Computed properties of WTeMo2O12 (P4)

This crystal was modelled from WMoO6 (P4cc; itself made from WO3 by substitution) by replacing 50% of the W by Te in an ordered pattern.

Method
We optimised the atoms and lattice with plane-wave PBEsol in our DFT code, keeping the symmetry. We then ran the hybrid PBE0 (VASP) on the result. For comparison we relaxed it with the machine-learned potential SevenNet-l3i5.

Computing times, on virtual CPUs of a shared Intel Xeon (Granite Rapids) server
Method | k-points | One run
PBEsol (our DFT code) | 5×5×3 | 72 s on 1 CPU
r2SCAN (our DFT code) | 5×5×3 | 53 s on 1 CPU
PBE0 (VASP) | 3×3×2 | not given
SevenNet-l3i5 | n/a | under 1 s on 1 CPU
One run is the wall time to compute the 16-atom cell from scratch, at fixed geometry with those k-points, plus any analysis of its bands, orbitals and charges, which differs between methods.

A machine-learned potential finds that this structure, once disturbed, distorts and gains at least 8 meV per atom. Spin-orbit coupling is left out of the properties listed below, though the crystal holds Te and W.

Structure
The crystal is tetragonal (P4). Its primitive cell in extended XYZ format, in Å:
16
Lattice="5.2408 0 0 0 5.2408 0 0 0 7.6981" pbc="T T T"
O 1.552 4.188 5.802
O 4.214 1.573 1.957
O 1.573 1.027 1.957
O 1.027 3.668 1.957
O 4.188 3.689 5.802
O 3.689 1.053 5.802
O 1.053 1.552 5.802
O 3.668 4.214 1.957
O 0 0 7.693
O 2.62 2.62 3.903
O 0 0 3.835
O 2.62 2.62 0.029
Mo 0 0 1.714
Mo 0 0 5.557
Te 2.62 2.62 1.983
W 2.62 2.62 5.835

Te has 6 O at 1.91 to 1.95 Å; Mo has 6 O at 1.72 to 2.14 Å; W has 6 O at 1.89 to 1.93 Å.

Properties
Property | Method and value
Band gap (eV) | PBEsol gives 0.65, PBE0 gives 2.42
Formation energy (eV/atom) | PBEsol gives −1.721
Volume per atom (Å³) | PBEsol gives 13.21, SevenNet-l3i5 gives 13.82

In PBEsol the valence edge is mainly O p.

Stability
At 0 K, PBEsol finds it unstable, with imaginary vibration at the zone centre (down to 237i cm⁻¹).